Relaxed structures: Hf2Nb3C2N3

Shear strain was applied to Hf2Nb3C2N3 between [010] and [100]. The strain is the decrease of the right angle between them, in hundredths of a radian. Indices refer to the conventional cell of the ordered crystal (C2/m). Only the atoms relaxed in the strained cells.

Hf2Nb3C2N3 (C2/m), +4.5% shear strain between [010] and [100], relaxed in PBEsol (VASP):
{"group": "P-1", "cell": {"a": 3.15, "b": 5.417, "c": 7.051, "alpha": 75.14, "beta": 77.65, "gamma": 75.7}, "sites": [["C", "2i", 0.1999, 0.8922, 0.7033], ["Hf", "2i", 0.3947, 0.802, 0.3958], ["N", "1g", 0, 0.5, 0.5], ["N", "2i", 0.4033, 0.2942, 0.897], ["Nb", "1a", 0, 0, 0], ["Nb", "2i", 0.2236, 0.3901, 0.1855]]}
